Relaxed structures: InTe

In InTe, one In atom in 16 was replaced by Zn, Cd or Pb. All runs used one cell of 32 atoms, in which the atoms and the lattice relaxed.

InTe (P63/mmc), relaxed in PBE+D3(BJ):
{"group": "P6_3/mmc", "cell": {"a": 4.313, "c": 17.719}, "sites": [["In", "4f", "1/3", "2/3", 0.6714], ["Te", "4f", "1/3", "2/3", 0.0922]]}

Zn substituting for In in InTe (P63/mmc), 1 in 16, spin-polarized, relaxed in PBE+D3(BJ):
{"group": "P3m1", "cell": {"a": 8.624, "c": 17.41}, "sites": [["In", "1a", 0, 0, 0.1878], ["In", "1c", "2/3", "1/3", 0.669], ["In", "1c", "2/3", "1/3", 0.8295], ["In", "3d", 0.0032, 0.5016, 0.3295], ["In", "3d", 0.0032, 0.5016, 0.1693], ["In", "3d", 0.1668, 0.3337, 0.8291], ["In", "3d", 0.1669, 0.3338, 0.6689], ["Te", "1a", 0, 0, 0.5891], ["Te", "1a", 0, 0, 0.9091], ["Te", "1c", "2/3", "1/3", 0.0915], ["Te", "1c", "2/3", "1/3", 0.4067], ["Te", "3d", 0.0001, 0.5, 0.5886], ["Te", "3d", 0.0005, 0.5002, 0.9097], ["Te", "3d", 0.1614, 0.3229, 0.4043], ["Te", "3d", 0.1617, 0.3235, 0.0935], ["Zn", "1a", 0, 0, 0.3384]]}

Cd substituting for In in InTe (P63/mmc), 1 in 16, spin-polarized, relaxed in PBE+D3(BJ):
{"group": "P3m1", "cell": {"a": 8.655, "c": 17.462}, "sites": [["Cd", "1a", 0, 0, 0.3337], ["In", "1a", 0, 0, 0.1767], ["In", "1c", "2/3", "1/3", 0.6696], ["In", "1c", "2/3", "1/3", 0.8297], ["In", "3d", 0.0044, 0.5022, 0.1703], ["In", "3d", 0.0066, 0.5033, 0.3305], ["In", "3d", 0.1669, 0.3338, 0.6693], ["In", "3d", 0.167, 0.3339, 0.8291], ["Te", "1a", 0, 0, 0.5903], ["Te", "1a", 0, 0, 0.9083], ["Te", "1c", "2/3", "1/3", 0.0938], ["Te", "1c", "2/3", "1/3", 0.4045], ["Te", "3d", 0.0003, 0.5002, 0.9091], ["Te", "3d", 0.1654, 0.3307, 0.0907], ["Te", "3d", 0.1672, 0.3345, 0.4089], ["Te", "3d", 0.5002, 0.0004, 0.5899]]}

Pb substituting for In in InTe (P63/mmc), 1 in 16, spin-polarized, relaxed in PBE+D3(BJ):
{"group": "P3m1", "cell": {"a": 8.652, "c": 17.72}, "sites": [["In", "1a", 0, 0, 0.1588], ["In", "1c", "2/3", "1/3", 0.6719], ["In", "1c", "2/3", "1/3", 0.8294], ["In", "3d", 0.0027, 0.5013, 0.1715], ["In", "3d", 0.0032, 0.5016, 0.3293], ["In", "3d", 0.1672, 0.3345, 0.6713], ["In", "3d", 0.1673, 0.3347, 0.8288], ["Pb", "1a", 0, 0, 0.3304], ["Te", "1a", 0, 0, 0.5931], ["Te", "1a", 0, 0, 0.9067], ["Te", "1c", "2/3", "1/3", 0.0946], ["Te", "1c", "2/3", "1/3", 0.4061], ["Te", "3d", 0.0003, 0.5002, 0.9083], ["Te", "3d", 0.1721, 0.3442, 0.0878], ["Te", "3d", 0.1736, 0.3472, 0.4137], ["Te", "3d", 0.5003, 0.0005, 0.5922]]}
